Relaxed structures: CaLaBi6

In CaLaBi6, one Bi atom in 24 (next to 8 Bi and 4 Ca) was replaced by Si, As or In. All runs used one cell of 32 atoms, in which the atoms and the lattice relaxed.

CaLaBi6 (P4/mmm), relaxed in r2SCAN:
{"group": "P4/mmm", "cell": {"a": 4.887, "c": 10.416}, "sites": [["Bi", "1c", 0.5, 0.5, 0], ["Bi", "1d", 0.5, 0.5, 0.5], ["Bi", "4i", 0, 0.5, 0.2461], ["Ca", "1a", 0, 0, 0], ["La", "1b", 0, 0, 0.5]]}

CaLaBi6 (P4/mmm), relaxed in PBEsol:
{"group": "P4/mmm", "cell": {"a": 4.849, "c": 10.173}, "sites": [["Bi", "1c", 0.5, 0.5, 0], ["Bi", "1d", 0.5, 0.5, 0.5], ["Bi", "4i", 0, 0.5, 0.247], ["Ca", "1a", 0, 0, 0], ["La", "1b", 0, 0, 0.5]]}

CaLaBi6 (P4/mmm), relaxed in r2SCAN+SOC:
{"group": "P4/mmm", "cell": {"a": 4.882, "c": 10.572}, "sites": [["Bi", "1c", 0.5, 0.5, 0], ["Bi", "1d", 0.5, 0.5, 0.5], ["Bi", "4i", 0, 0.5, 0.2472], ["Ca", "1a", 0, 0, 0], ["La", "1b", 0, 0, 0.5]]}

Si substituting for Bi (next to 8 Bi and 4 Ca) in CaLaBi6 (P4/mmm), 1 in 24, relaxed in r2SCAN:
{"group": "I4/mmm", "cell": {"a": 9.77, "c": 20.559}, "sites": [["Bi", "2a", 0, 0, 0], ["Bi", "4c", 0, 0.5, 0], ["Bi", "4d", 0, 0.5, 0.25], ["Bi", "4e", 0, 0, 0.2478], ["Bi", "16n", 0, 0.2424, 0.3772], ["Bi", "16n", 0, 0.2517, 0.1205], ["Ca", "8h", 0.2331, 0.2331, 0.5], ["La", "8f", 0.25, 0.25, 0.25], ["Si", "2b", 0, 0, 0.5]]}

Si substituting for Bi (next to 8 Bi and 4 Ca) in CaLaBi6 (P4/mmm), 1 in 24, relaxed in PBEsol:
{"group": "I4/mmm", "cell": {"a": 9.678, "c": 20.136}, "sites": [["Bi", "2a", 0, 0, 0], ["Bi", "4c", 0, 0.5, 0], ["Bi", "4d", 0, 0.5, 0.25], ["Bi", "4e", 0, 0, 0.2479], ["Bi", "16n", 0, 0.2433, 0.3771], ["Bi", "16n", 0, 0.2516, 0.1214], ["Ca", "8h", 0.2349, 0.2349, 0.5], ["La", "8f", 0.25, 0.25, 0.25], ["Si", "2b", 0, 0, 0.5]]}

Si substituting for Bi (next to 8 Bi and 4 Ca) in CaLaBi6 (P4/mmm), 1 in 24, relaxed in r2SCAN+SOC:
{"group": "I4/mmm", "cell": {"a": 9.811, "c": 20.611}, "sites": [["Bi", "2b", 0, 0, 0.5], ["Bi", "4c", 0, 0.5, 0], ["Bi", "4d", 0, 0.5, 0.25], ["Bi", "4e", 0, 0, 0.2535], ["Bi", "16n", 0, 0.2412, 0.1218], ["Bi", "16n", 0, 0.2513, 0.3791], ["Ca", "8h", 0.2338, 0.2338, 0], ["La", "8f", 0.25, 0.25, 0.25], ["Si", "2a", 0, 0, 0]]}

As substituting for Bi (next to 8 Bi and 4 Ca) in CaLaBi6 (P4/mmm), 1 in 24, relaxed in r2SCAN:
{"group": "I4/mmm", "cell": {"a": 9.71, "c": 20.951}, "sites": [["As", "2b", 0, 0, 0.5], ["Bi", "2a", 0, 0, 0], ["Bi", "4c", 0, 0.5, 0], ["Bi", "4d", 0, 0.5, 0.25], ["Bi", "4e", 0, 0, 0.2469], ["Bi", "16n", 0, 0.2473, 0.3732], ["Bi", "16n", 0, 0.2512, 0.1193], ["Ca", "8h", 0.2193, 0.2193, 0.5], ["La", "8f", 0.25, 0.25, 0.25]]}

As substituting for Bi (next to 8 Bi and 4 Ca) in CaLaBi6 (P4/mmm), 1 in 24, relaxed in PBEsol:
{"group": "I4/mmm", "cell": {"a": 9.631, "c": 20.43}, "sites": [["As", "2b", 0, 0, 0.5], ["Bi", "2a", 0, 0, 0], ["Bi", "4c", 0, 0.5, 0], ["Bi", "4d", 0, 0.5, 0.25], ["Bi", "4e", 0, 0, 0.247], ["Bi", "16n", 0, 0.2464, 0.3741], ["Bi", "16n", 0, 0.2516, 0.1204], ["Ca", "8h", 0.224, 0.224, 0.5], ["La", "8f", 0.25, 0.25, 0.25]]}

As substituting for Bi (next to 8 Bi and 4 Ca) in CaLaBi6 (P4/mmm), 1 in 24, relaxed in r2SCAN+SOC:
{"group": "I4/mmm", "cell": {"a": 9.719, "c": 21.167}, "sites": [["As", "2b", 0, 0, 0.5], ["Bi", "2a", 0, 0, 0], ["Bi", "4c", 0, 0.5, 0], ["Bi", "4d", 0, 0.5, 0.25], ["Bi", "4e", 0, 0, 0.2465], ["Bi", "16n", 0, 0.2475, 0.3728], ["Bi", "16n", 0, 0.2509, 0.1195], ["Ca", "8h", 0.2186, 0.2186, 0.5], ["La", "8f", 0.25, 0.25, 0.25]]}

In substituting for Bi (next to 8 Bi and 4 Ca) in CaLaBi6 (P4/mmm), 1 in 24, relaxed in r2SCAN:
{"group": "I4/mmm", "cell": {"a": 9.901, "c": 20.159}, "sites": [["Bi", "2a", 0, 0, 0], ["Bi", "4c", 0, 0.5, 0], ["Bi", "4d", 0, 0.5, 0.25], ["Bi", "4e", 0, 0, 0.2512], ["Bi", "16n", 0, 0.2488, 0.3795], ["Bi", "16n", 0, 0.2494, 0.124], ["Ca", "8h", 0.2465, 0.2465, 0], ["In", "2b", 0, 0, 0.5], ["La", "8f", 0.25, 0.25, 0.25]]}

In substituting for Bi (next to 8 Bi and 4 Ca) in CaLaBi6 (P4/mmm), 1 in 24, relaxed in PBEsol:
{"group": "I4/mmm", "cell": {"a": 9.78, "c": 19.874}, "sites": [["Bi", "2a", 0, 0, 0], ["Bi", "4c", 0, 0.5, 0], ["Bi", "4d", 0, 0.5, 0.25], ["Bi", "4e", 0, 0, 0.2512], ["Bi", "16n", 0, 0.2489, 0.3783], ["Bi", "16n", 0, 0.2496, 0.124], ["Ca", "8h", 0.2483, 0.2483, 0], ["In", "2b", 0, 0, 0.5], ["La", "8f", 0.25, 0.25, 0.25]]}

In substituting for Bi (next to 8 Bi and 4 Ca) in CaLaBi6 (P4/mmm), 1 in 24, relaxed in r2SCAN+SOC:
{"group": "I4/mmm", "cell": {"a": 9.903, "c": 20.383}, "sites": [["Bi", "2a", 0, 0, 0], ["Bi", "4c", 0, 0.5, 0], ["Bi", "4d", 0, 0.5, 0.25], ["Bi", "4e", 0, 0, 0.2509], ["Bi", "16n", 0, 0.2473, 0.3809], ["Bi", "16n", 0, 0.2498, 0.1244], ["Ca", "8h", 0.2443, 0.2443, 0], ["In", "2b", 0, 0, 0.5], ["La", "8f", 0.25, 0.25, 0.25]]}
